Relaxed structures: Y4Rh3Pt

Biaxial strain was applied to Y4Rh3Pt in the (110) plane. Positive strain is tensile. Indices refer to the conventional cell of the ordered crystal (P4/mmm). On the cubic axes of the simpler crystal in which Rh and Pt aren't told apart, (110) is of the type {100}. The atoms and the rest of the lattice relaxed, so that the only stress is the imposed one.

Y4Rh3Pt (P4/mmm), +1% biaxial strain in the (110) plane, relaxed in r2SCAN (VASP):
{"group": "Cmmm", "cell": {"a": 6.776, "b": 6.918, "c": 6.974}, "sites": [["Pt", "2c", 0, 0.5, 0.5], ["Rh", "2a", 0, 0, 0], ["Rh", "2b", 0, 0.5, 0], ["Rh", "2d", 0, 0, 0.5], ["Y", "8m", 0.25, 0.25, 0.2484]]}

Y4Rh3Pt (P4/mmm), +1% biaxial strain in the (110) plane, relaxed in PBEsol (Quantum ESPRESSO):
{"group": "Cmmm", "cell": {"a": 6.705, "b": 6.851, "c": 6.894}, "sites": [["Pt", "2c", 0, 0.5, 0.5], ["Rh", "2a", 0, 0, 0], ["Rh", "2b", 0, 0.5, 0], ["Rh", "2d", 0, 0, 0.5], ["Y", "8m", 0.25, 0.25, 0.2482]]}

Y4Rh3Pt (P4/mmm), +2% biaxial strain in the (110) plane, relaxed in r2SCAN (VASP):
{"group": "Cmmm", "cell": {"a": 6.718, "b": 6.986, "c": 7.043}, "sites": [["Pt", "2c", 0, 0.5, 0.5], ["Rh", "2a", 0, 0, 0], ["Rh", "2b", 0, 0.5, 0], ["Rh", "2d", 0, 0, 0.5], ["Y", "8m", 0.25, 0.25, 0.2482]]}

Y4Rh3Pt (P4/mmm), +2% biaxial strain in the (110) plane, relaxed in PBEsol (Quantum ESPRESSO):
{"group": "Cmmm", "cell": {"a": 6.641, "b": 6.919, "c": 6.963}, "sites": [["Pt", "2c", 0, 0.5, 0.5], ["Rh", "2a", 0, 0, 0], ["Rh", "2b", 0, 0.5, 0], ["Rh", "2d", 0, 0, 0.5], ["Y", "8m", 0.25, 0.25, 0.2481]]}

Y4Rh3Pt (P4/mmm), +3% biaxial strain in the (110) plane, relaxed in r2SCAN (VASP):
{"group": "Cmmm", "cell": {"a": 6.652, "b": 7.055, "c": 7.112}, "sites": [["Pt", "2c", 0, 0.5, 0.5], ["Rh", "2a", 0, 0, 0], ["Rh", "2b", 0, 0.5, 0], ["Rh", "2d", 0, 0, 0.5], ["Y", "8m", 0.25, 0.25, 0.2476]]}

Y4Rh3Pt (P4/mmm), +3% biaxial strain in the (110) plane, relaxed in PBEsol (Quantum ESPRESSO):
{"group": "Cmmm", "cell": {"a": 6.574, "b": 6.987, "c": 7.031}, "sites": [["Pt", "2c", 0, 0.5, 0.5], ["Rh", "2a", 0, 0, 0], ["Rh", "2b", 0, 0.5, 0], ["Rh", "2d", 0, 0, 0.5], ["Y", "8m", 0.25, 0.25, 0.2475]]}

Y4Rh3Pt (P4/mmm), +3% biaxial strain in the (110) plane, other dimensions held, relaxed in r2SCAN (VASP):
{"group": "Cmmm", "cell": {"a": 6.849, "b": 7.055, "c": 7.112}, "sites": [["Pt", "2c", 0, 0.5, 0.5], ["Rh", "2a", 0, 0, 0], ["Rh", "2b", 0, 0.5, 0], ["Rh", "2d", 0, 0, 0.5], ["Y", "8m", 0.25, 0.25, 0.2485]]}

Y4Rh3Pt (P4/mmm), +3% biaxial strain in the (110) plane, other dimensions held, relaxed in PBEsol (Quantum ESPRESSO):
{"group": "Cmmm", "cell": {"a": 6.783, "b": 6.987, "c": 7.031}, "sites": [["Pt", "2c", 0, 0.5, 0.5], ["Rh", "2a", 0, 0, 0], ["Rh", "2b", 0, 0.5, 0], ["Rh", "2d", 0, 0, 0.5], ["Y", "8m", 0.25, 0.25, 0.2483]]}
